Relaxed structures: SrWO4

The amount of Lu in SrWO4 was varied, by putting it in place of one Sr atom in cells of 60 and 24 atoms. In each cell the atoms and the lattice relaxed.

SrWO4 (I41/a), relaxed in r2SCAN+rVV10:
{"group": "I4_1/a", "origin": 2, "cell": {"a": 5.404, "c": 11.838}, "sites": [["O", "16f", 0.1437, 0.0151, 0.7083], ["Sr", "4a", 0, 0.25, 0.125], ["W", "4b", 0, 0.25, 0.625]]}

Lu substituting for Sr in SrWO4 (I41/a), 10% Lu, spin-polarized, relaxed in r2SCAN:
{"group": "I-4", "cell": {"a": 12.064, "c": 11.807}, "sites": [["Lu", "2d", 0, 0.5, 0.75], ["O", "8g", 0.0078, 0.623, 0.3335], ["O", "8g", 0.0129, 0.123, 0.4169], ["O", "8g", 0.0215, 0.6889, 0.0786], ["O", "8g", 0.0258, 0.1884, 0.666], ["O", "8g", 0.0703, 0.6035, 0.5919], ["O", "8g", 0.0832, 0.1113, 0.1666], ["O", "8g", 0.084, 0.662, 0.8227], ["O", "8g", 0.0865, 0.1796, 0.9124], ["O", "8g", 0.2053, 0.7221, 0.4236], ["O", "8g", 0.2162, 0.2218, 0.3328], ["Sr", "2a", 0, 0, 0], ["Sr", "8g", 0.0962, 0.7999, 0.2504], ["Sr", "8g", 0.1019, 0.2991, 0.501], ["W", "2b", 0, 0, 0.5], ["W", "2c", 0, 0.5, 0.25], ["W", "8g", 0.097, 0.7943, 0.7488], ["W", "8g", 0.0995, 0.3042, 0.9924]]}

Lu substituting for Sr in SrWO4 (I41/a), 10% Lu, spin-polarized, relaxed in PBEsol:
{"group": "I-4", "cell": {"a": 12.008, "c": 11.708}, "sites": [["Lu", "2d", 0, 0.5, 0.75], ["O", "8g", 0.0079, 0.624, 0.3342], ["O", "8g", 0.0144, 0.1237, 0.4159], ["O", "8g", 0.0217, 0.6881, 0.079], ["O", "8g", 0.027, 0.1875, 0.6648], ["O", "8g", 0.0691, 0.6044, 0.5933], ["O", "8g", 0.0825, 0.1122, 0.1663], ["O", "8g", 0.0829, 0.6624, 0.8242], ["O", "8g", 0.0855, 0.1783, 0.9113], ["O", "8g", 0.2059, 0.7228, 0.4231], ["O", "8g", 0.2178, 0.2219, 0.3341], ["Sr", "2a", 0, 0, 0], ["Sr", "8g", 0.0962, 0.7994, 0.2506], ["Sr", "8g", 0.1022, 0.2993, 0.501], ["W", "2b", 0, 0, 0.5], ["W", "2c", 0, 0.5, 0.25], ["W", "8g", 0.0965, 0.7945, 0.7484], ["W", "8g", 0.0998, 0.3042, 0.9915]]}

Lu substituting for Sr in SrWO4 (I41/a), 10% Lu, spin-polarized, relaxed in r2SCAN+rVV10:
{"group": "I-4", "cell": {"a": 12.008, "c": 11.708}, "sites": [["Lu", "2d", 0, 0.5, 0.75], ["O", "8g", 0.009, 0.6234, 0.3343], ["O", "8g", 0.0139, 0.1235, 0.4162], ["O", "8g", 0.022, 0.6878, 0.0795], ["O", "8g", 0.026, 0.1875, 0.6655], ["O", "8g", 0.0698, 0.6042, 0.5923], ["O", "8g", 0.0823, 0.1127, 0.1659], ["O", "8g", 0.0836, 0.662, 0.8237], ["O", "8g", 0.0849, 0.1794, 0.9116], ["O", "8g", 0.2065, 0.7224, 0.4227], ["O", "8g", 0.2173, 0.2222, 0.3336], ["Sr", "2a", 0, 0, 0], ["Sr", "8g", 0.0965, 0.7998, 0.2503], ["Sr", "8g", 0.1019, 0.2991, 0.501], ["W", "2b", 0, 0, 0.5], ["W", "2c", 0, 0.5, 0.25], ["W", "8g", 0.0972, 0.7946, 0.7491], ["W", "8g", 0.0994, 0.3042, 0.9926]]}

Lu substituting for Sr in SrWO4 (I41/a), 10% Lu, spin-polarized, relaxed in HSE06:
{"group": "I-4", "cell": {"a": 12.092, "c": 11.875}, "sites": [["Lu", "2d", 0, 0.5, 0.75], ["O", "8g", 0.0068, 0.6222, 0.3326], ["O", "8g", 0.0115, 0.1224, 0.4179], ["O", "8g", 0.0209, 0.6901, 0.0776], ["O", "8g", 0.0255, 0.1898, 0.6669], ["O", "8g", 0.0716, 0.6028, 0.5908], ["O", "8g", 0.0839, 0.1097, 0.1675], ["O", "8g", 0.0846, 0.6626, 0.8215], ["O", "8g", 0.0881, 0.1803, 0.9133], ["O", "8g", 0.2043, 0.7215, 0.4246], ["O", "8g", 0.2148, 0.2213, 0.3315], ["Sr", "2a", 0, 0, 0], ["Sr", "8g", 0.0962, 0.8001, 0.2506], ["Sr", "8g", 0.1018, 0.2988, 0.501], ["W", "2b", 0, 0, 0.5], ["W", "2c", 0, 0.5, 0.25], ["W", "8g", 0.0969, 0.7942, 0.7487], ["W", "8g", 0.0995, 0.304, 0.9927]]}

Lu substituting for Sr in SrWO4 (I41/a), 25% Lu, spin-polarized, relaxed in r2SCAN:
24
Lattice="-2.6702 2.648 -5.7904 -2.6702 2.648 5.7904 5.3866 5.3425 0" pbc="T T T"
W -0.031 5.281 -5.765
O -1.376 4.611 -4.789
O 1.183 6.188 -4.805
W 0.012 2.66 -2.878
Lu -2.659 5.308 -2.875
O -0.922 4.09 -2.118
O 0.829 6.791 -1.872
O 1.839 3.845 -1.003
O -3.358 3.98 -0.977
O -1.959 6.635 -0.977
O 3.571 6.817 -1.003
W -2.616 2.686 0.025
Sr -5.295 5.317 -0.002
Sr -0.022 5.299 -0.002
O -1.271 3.356 1.001
O 1.556 7.122 0.985
O -3.918 4.433 1.916
O -1.399 6.183 1.916
O 1.356 4.457 2.041
O 4.054 6.204 2.041
W 2.705 5.331 2.879
Sr 0.035 7.979 2.88
O -1.725 3.877 3.672
O 1.911 6.519 3.919

Lu substituting for Sr in SrWO4 (I41/a), 25% Lu, spin-polarized, relaxed in PBEsol:
24
Lattice="-2.659 2.6233 -5.732 -2.659 2.6233 5.732 5.3722 5.301 0" pbc="T T T"
W -0.04 5.222 -5.697
O -1.376 4.527 -4.71
O 1.159 6.169 -4.739
W 0.014 2.637 -2.856
Lu -2.645 5.26 -2.852
O -0.904 4 -2.037
O 0.851 6.705 -1.883
O 1.795 3.787 -1.025
O -3.345 3.971 -0.957
O -1.945 6.549 -0.957
O 3.605 6.788 -1.025
W -2.592 2.675 0.036
Sr 0.022 5.27 -0.005
O -1.256 3.37 1.022
O 1.581 7.029 0.993
O -3.84 4.38 1.847
O -1.451 6.141 1.847
O 1.295 4.383 2.034
O 4.104 6.191 2.034
W 2.7 5.287 2.801
Sr 0.041 7.911 2.857
O -1.728 3.897 3.695
O 1.89 6.493 3.849
Sr -2.654 2.627 5.727

Lu substituting for Sr in SrWO4 (I41/a), 25% Lu, spin-polarized, relaxed in r2SCAN+rVV10:
24
Lattice="-2.6614 2.6296 -5.737 -2.6614 2.6296 5.737 5.378 5.3145 0" pbc="T T T"
W -0.024 5.243 -5.7
O -1.373 4.566 -4.737
O 1.173 6.181 -4.743
Lu -2.648 5.273 -2.85
W 0.014 2.643 -2.85
O -0.923 4.061 -2.083
O 0.839 6.752 -1.854
O 1.826 3.808 -1.005
O -3.359 3.955 -0.972
O -1.936 6.591 -0.972
O 3.579 6.793 -1.005
W -2.61 2.674 0.037
Sr -5.284 5.28 -0.004
Sr -0.012 5.266 -0.004
O -1.261 3.351 1
O 1.571 7.05 0.994
O -3.885 4.378 1.877
O -1.41 6.168 1.877
O 1.346 4.418 2.015
O 4.06 6.184 2.015
W 2.703 5.301 2.834
Sr 0.041 7.93 2.856
O -1.711 3.856 3.654
O 1.905 6.479 3.883

Lu substituting for Sr in SrWO4 (I41/a), 25% Lu, spin-polarized, relaxed in HSE06:
24
Lattice="-2.6721 2.6501 -5.8288 -2.6721 2.6501 5.8288 5.4032 5.3594 0" pbc="T T T"
W -0.028 5.295 -5.802
O 1.2 6.172 -4.856
O -1.367 4.627 -4.831
Lu -2.657 5.315 -2.887
O -0.908 4.09 -2.141
O 0.824 6.8 -1.894
O 1.871 3.871 -0.984
O -3.347 3.975 -0.975
O -1.968 6.655 -0.975
O 3.561 6.818 -0.984
W -2.615 2.685 0.027
Sr -5.293 5.316 -0.002
Sr -0.021 5.314 -0.002
O -1.275 3.353 0.998
O 1.56 7.167 0.973
O -3.936 4.447 1.94
O -1.379 6.183 1.94
O 1.378 4.485 2.058
O 4.055 6.204 2.058
W -2.657 5.315 2.912
W 2.716 5.345 2.906
Sr 0.044 7.995 2.896
O -1.734 3.89 3.687
O 1.936 6.539 3.935
